Computed properties of TlGaS2 (I4/mcm)

TlGaS2 was derived from TlGaSe2 (I4/mcm) by replacing Se by S.

The geometry is from r2SCAN (VASP, 450 eV cutoff) under symmetry constraints. Single-point runs followed with G0W0@PBE (VASP). Values from PBEsol (VASP) follow a separate relaxation.

Computing times, on virtual CPUs of a shared Intel Xeon server
Method | k-points | One run
r2SCAN (VASP) | 5×5×5 | not given
PBEsol (VASP) | 5×5×5 | not given
GLLB-SC (GPAW) | 5×5×5 | 70 s on 2 CPUs
HSE06@PBE (GPAW) | 3×3×3 | 66 s on 2 CPUs
G0W0@PBE (VASP) | 2×2×2 | not given
One run is the wall time to compute the 8-atom cell from scratch, at fixed geometry with those k-points, plus any analysis of its bands, orbitals and charges, which differs between methods.

A machine-learned potential finds that this structure, once disturbed, distorts and gains at least 14 meV per atom. The G0W0@PBE gap is rough, as its k-mesh is coarse. Spin-orbit coupling is left out of the properties listed below, though the crystal holds Tl. The formation energy's elemental references include the S8 molecule.

The crystal is tetragonal, I4/mcm (No. 140), with a = 7.858 Å, c = 6.216 Å. Its sites are Ga 4b (0, 1/2, 1/4); S 8h (0.154, 0.346, 0); Tl 4a (0, 0, 1/4). Ga has 4 S at 2.31 Å.

Band gap (eV): r2SCAN gives 1.04, G0W0@PBE gives 1.42, PBEsol gives 0.49
Formation energy (eV/atom): r2SCAN gives −0.742, PBEsol gives −0.605
Volume per atom (Å³): r2SCAN gives 23.99, PBEsol gives 22.87
Harmonic-mean electron mass (m_e): r2SCAN gives 0.315, PBEsol gives 0.307
Harmonic-mean hole mass (m_e): PBEsol gives 0.61
Highest TO phonon at Γ (cm⁻¹): PBEsol gives 370

In r2SCAN the gap is direct; the valence edge is mainly S p and Tl s; the conduction edge is mainly Tl p. GLLB-SC in the program GPAW disagrees on the harmonic-mean hole mass, giving 0.82 m_e.

A sample of this composition has been made, with a cell that fits C2/c (Yuksek et al., 2004).

At 0 K, PBEsol finds a vibration that is very soft or unstable, though LDA in the program GPAW finds no imaginary vibration at the zone centre.